Relaxed structures: MgSc2In

In MgSc2In, every Mg atom was replaced by Al or Ag. Each began in the structure of MgSc2In, and the atoms and the lattice relaxed within its symmetry.

MgSc2In (P4/mmm), relaxed in BEEF-vdW (VASP):
{"group": "P4/mmm", "cell": {"a": 4.614, "c": 4.277}, "sites": [["In", "1c", 0.5, 0.5, 0], ["Mg", "1a", 0, 0, 0], ["Sc", "2e", 0, 0.5, 0.5]]}

AlSc2In (P4/mmm), relaxed in PBEsol (VASP):
{"group": "P4/mmm", "cell": {"a": 4.414, "c": 4.162}, "sites": [["Al", "1a", 0, 0, 0], ["In", "1c", 0.5, 0.5, 0], ["Sc", "2e", 0, 0.5, 0.5]]}

AlSc2In (P4/mmm), relaxed in BEEF-vdW (VASP):
{"group": "P4/mmm", "cell": {"a": 4.471, "c": 4.215}, "sites": [["Al", "1a", 0, 0, 0], ["In", "1c", 0.5, 0.5, 0], ["Sc", "2e", 0, 0.5, 0.5]]}

AgSc2In (P4/mmm), relaxed in PBEsol (VASP):
{"group": "P4/mmm", "cell": {"a": 4.874, "c": 3.478}, "sites": [["Ag", "1a", 0, 0, 0], ["In", "1c", 0.5, 0.5, 0], ["Sc", "2e", 0, 0.5, 0.5]]}

AgSc2In (P4/mmm), relaxed in BEEF-vdW (VASP):
{"group": "P4/mmm", "cell": {"a": 4.976, "c": 3.542}, "sites": [["Ag", "1a", 0, 0, 0], ["In", "1c", 0.5, 0.5, 0], ["Sc", "2e", 0, 0.5, 0.5]]}

AgSc2In (P4/mmm), held on the lattice of MgSc2In, relaxed in r2SCAN (VASP):
{"group": "P4/mmm", "cell": {"a": 4.582, "c": 4.281}, "sites": [["Ag", "1a", 0, 0, 0], ["In", "1c", 0.5, 0.5, 0], ["Sc", "2e", 0, 0.5, 0.5]]}

AgSc2In (P4/mmm), held on the lattice of MgSc2In, relaxed in PBEsol (VASP):
{"group": "P4/mmm", "cell": {"a": 4.555, "c": 4.204}, "sites": [["Ag", "1a", 0, 0, 0], ["In", "1c", 0.5, 0.5, 0], ["Sc", "2e", 0, 0.5, 0.5]]}

AgSc2In (P4/mmm), held on the lattice of MgSc2In, relaxed in BEEF-vdW (VASP):
{"group": "P4/mmm", "cell": {"a": 4.614, "c": 4.277}, "sites": [["Ag", "1a", 0, 0, 0], ["In", "1c", 0.5, 0.5, 0], ["Sc", "2e", 0, 0.5, 0.5]]}
